Relaxed structures: HgZnSe2

Hydrostatic pressure was applied to HgZnSe2. The atoms and the lattice relaxed at each pressure.

HgZnSe2 (P3m1), relaxed in r2SCAN (VASP):
{"group": "P3m1", "cell": {"a": 4.169, "c": 27.703}, "sites": [["Hg", "1b", "1/3", "2/3", 0.2453], ["Hg", "1b", "1/3", "2/3", 0.4953], ["Hg", "1b", "1/3", "2/3", 0.7451], ["Hg", "1c", "2/3", "1/3", 0.88], ["Se", "1a", 0, 0, 0.034], ["Se", "1a", 0, 0, 0.5349], ["Se", "1b", "1/3", "2/3", 0.1498], ["Se", "1b", "1/3", "2/3", 0.3999], ["Se", "1b", "1/3", "2/3", 0.6496], ["Se", "1b", "1/3", "2/3", 0.9192], ["Se", "1c", "2/3", "1/3", 0.2851], ["Se", "1c", "2/3", "1/3", 0.7849], ["Zn", "1a", 0, 0, 0.1227], ["Zn", "1a", 0, 0, 0.6233], ["Zn", "1b", "1/3", "2/3", 0.0071], ["Zn", "1c", "2/3", "1/3", 0.3737]]}

HgZnSe2 (P3m1), relaxed in PBEsol (VASP):
{"group": "P3m1", "cell": {"a": 4.148, "c": 27.492}, "sites": [["Hg", "1b", "1/3", "2/3", 0.2455], ["Hg", "1b", "1/3", "2/3", 0.4952], ["Hg", "1b", "1/3", "2/3", 0.7453], ["Hg", "1c", "2/3", "1/3", 0.8801], ["Se", "1a", 0, 0, 0.0339], ["Se", "1a", 0, 0, 0.5346], ["Se", "1b", "1/3", "2/3", 0.1499], ["Se", "1b", "1/3", "2/3", 0.3997], ["Se", "1b", "1/3", "2/3", 0.6498], ["Se", "1b", "1/3", "2/3", 0.919], ["Se", "1c", "2/3", "1/3", 0.2846], ["Se", "1c", "2/3", "1/3", 0.7848], ["Zn", "1a", 0, 0, 0.1232], ["Zn", "1a", 0, 0, 0.6234], ["Zn", "1b", "1/3", "2/3", 0.0075], ["Zn", "1c", "2/3", "1/3", 0.3735]]}

HgZnSe2 (P3m1), at 1.5 GPa, relaxed in r2SCAN (VASP):
{"group": "P3m1", "cell": {"a": 4.129, "c": 27.532}, "sites": [["Hg", "1b", "1/3", "2/3", 0.2449], ["Hg", "1b", "1/3", "2/3", 0.4948], ["Hg", "1b", "1/3", "2/3", 0.7447], ["Hg", "1c", "2/3", "1/3", 0.8799], ["Se", "1a", 0, 0, 0.0342], ["Se", "1a", 0, 0, 0.535], ["Se", "1b", "1/3", "2/3", 0.1498], ["Se", "1b", "1/3", "2/3", 0.3997], ["Se", "1b", "1/3", "2/3", 0.6495], ["Se", "1b", "1/3", "2/3", 0.9197], ["Se", "1c", "2/3", "1/3", 0.2853], ["Se", "1c", "2/3", "1/3", 0.785], ["Zn", "1a", 0, 0, 0.1228], ["Zn", "1a", 0, 0, 0.6233], ["Zn", "1b", "1/3", "2/3", 0.0076], ["Zn", "1c", "2/3", "1/3", 0.3737]]}

HgZnSe2 (P3m1), at 1.5 GPa, relaxed in PBEsol (VASP):
{"group": "P3m1", "cell": {"a": 4.108, "c": 27.327}, "sites": [["Hg", "1b", "1/3", "2/3", 0.2451], ["Hg", "1b", "1/3", "2/3", 0.4949], ["Hg", "1b", "1/3", "2/3", 0.7449], ["Hg", "1c", "2/3", "1/3", 0.88], ["Se", "1a", 0, 0, 0.034], ["Se", "1a", 0, 0, 0.5348], ["Se", "1b", "1/3", "2/3", 0.1498], ["Se", "1b", "1/3", "2/3", 0.3996], ["Se", "1b", "1/3", "2/3", 0.6496], ["Se", "1b", "1/3", "2/3", 0.9194], ["Se", "1c", "2/3", "1/3", 0.2849], ["Se", "1c", "2/3", "1/3", 0.785], ["Zn", "1a", 0, 0, 0.1232], ["Zn", "1a", 0, 0, 0.6235], ["Zn", "1b", "1/3", "2/3", 0.0078], ["Zn", "1c", "2/3", "1/3", 0.3736]]}

HgZnSe2 (P3m1), at 3 GPa, relaxed in r2SCAN (VASP):
{"group": "P3m1", "cell": {"a": 4.092, "c": 27.383}, "sites": [["Hg", "1b", "1/3", "2/3", 0.2445], ["Hg", "1b", "1/3", "2/3", 0.4944], ["Hg", "1b", "1/3", "2/3", 0.7444], ["Hg", "1c", "2/3", "1/3", 0.8798], ["Se", "1a", 0, 0, 0.0344], ["Se", "1a", 0, 0, 0.5352], ["Se", "1b", "1/3", "2/3", 0.1496], ["Se", "1b", "1/3", "2/3", 0.3995], ["Se", "1b", "1/3", "2/3", 0.6495], ["Se", "1b", "1/3", "2/3", 0.9202], ["Se", "1c", "2/3", "1/3", 0.2853], ["Se", "1c", "2/3", "1/3", 0.7853], ["Zn", "1a", 0, 0, 0.1229], ["Zn", "1a", 0, 0, 0.6234], ["Zn", "1b", "1/3", "2/3", 0.008], ["Zn", "1c", "2/3", "1/3", 0.3735]]}

HgZnSe2 (P3m1), at 3 GPa, relaxed in PBEsol (VASP):
{"group": "P3m1", "cell": {"a": 4.072, "c": 27.181}, "sites": [["Hg", "1b", "1/3", "2/3", 0.2448], ["Hg", "1b", "1/3", "2/3", 0.4945], ["Hg", "1b", "1/3", "2/3", 0.7445], ["Hg", "1c", "2/3", "1/3", 0.8798], ["Se", "1a", 0, 0, 0.0342], ["Se", "1a", 0, 0, 0.535], ["Se", "1b", "1/3", "2/3", 0.1497], ["Se", "1b", "1/3", "2/3", 0.3995], ["Se", "1b", "1/3", "2/3", 0.6495], ["Se", "1b", "1/3", "2/3", 0.9198], ["Se", "1c", "2/3", "1/3", 0.2851], ["Se", "1c", "2/3", "1/3", 0.7851], ["Zn", "1a", 0, 0, 0.1233], ["Zn", "1a", 0, 0, 0.6235], ["Zn", "1b", "1/3", "2/3", 0.008], ["Zn", "1c", "2/3", "1/3", 0.3737]]}

HgZnSe2 (P3m1), at 4.5 GPa, relaxed in r2SCAN (VASP):
{"group": "P3m1", "cell": {"a": 4.059, "c": 27.26}, "sites": [["Hg", "1b", "1/3", "2/3", 0.2441], ["Hg", "1b", "1/3", "2/3", 0.4941], ["Hg", "1b", "1/3", "2/3", 0.7441], ["Hg", "1c", "2/3", "1/3", 0.8796], ["Se", "1a", 0, 0, 0.0346], ["Se", "1a", 0, 0, 0.5355], ["Se", "1b", "1/3", "2/3", 0.1496], ["Se", "1b", "1/3", "2/3", 0.3995], ["Se", "1b", "1/3", "2/3", 0.6495], ["Se", "1b", "1/3", "2/3", 0.9205], ["Se", "1c", "2/3", "1/3", 0.2855], ["Se", "1c", "2/3", "1/3", 0.7854], ["Zn", "1a", 0, 0, 0.123], ["Zn", "1a", 0, 0, 0.6236], ["Zn", "1b", "1/3", "2/3", 0.008], ["Zn", "1c", "2/3", "1/3", 0.3734]]}

HgZnSe2 (P3m1), at 4.5 GPa, relaxed in PBEsol (VASP):
{"group": "P3m1", "cell": {"a": 4.039, "c": 27.059}, "sites": [["Hg", "1b", "1/3", "2/3", 0.2444], ["Hg", "1b", "1/3", "2/3", 0.4941], ["Hg", "1b", "1/3", "2/3", 0.7441], ["Hg", "1c", "2/3", "1/3", 0.8797], ["Se", "1a", 0, 0, 0.0344], ["Se", "1a", 0, 0, 0.5352], ["Se", "1b", "1/3", "2/3", 0.1496], ["Se", "1b", "1/3", "2/3", 0.3994], ["Se", "1b", "1/3", "2/3", 0.6494], ["Se", "1b", "1/3", "2/3", 0.9203], ["Se", "1c", "2/3", "1/3", 0.2853], ["Se", "1c", "2/3", "1/3", 0.7853], ["Zn", "1a", 0, 0, 0.1233], ["Zn", "1a", 0, 0, 0.6235], ["Zn", "1b", "1/3", "2/3", 0.0083], ["Zn", "1c", "2/3", "1/3", 0.3737]]}
